Relaxed structures from a DFT study of Si (Fd-3m) with Te on 1.85% of the Si sites (9.2×10²⁰ cm⁻³); periodic array of neutral dopants, at the undoped r2SCAN lattice

They can include metastable forms, forms that only their symmetry keeps from distorting, and reference structures, such as a clean host or a free molecule. Many lattices were held, and may come from another functional.

A doped cell (Si53Te), relaxed in r2SCAN on the undoped crystal's lattice:
{"group": "F-43m", "cell": {"a": 16.333}, "sites": [["Si", "4c", 0.25, 0.25, 0.25], ["Si", "16e", 0.0833, 0.0833, 0.9167], ["Si", "16e", 0.0931, 0.0931, 0.5931], ["Si", "16e", 0.1664, 0.1664, 0.8336], ["Si", "16e", 0.1668, 0.1668, 0.1668], ["Si", "24f", 0, 0, 0.1663], ["Si", "24g", 0.0839, 0.25, 0.75], ["Si", "48h", 0.0015, 0.1683, 0.3317], ["Si", "48h", 0.0832, 0.0832, 0.2493], ["Te", "4b", 0, 0, 0.5]]}
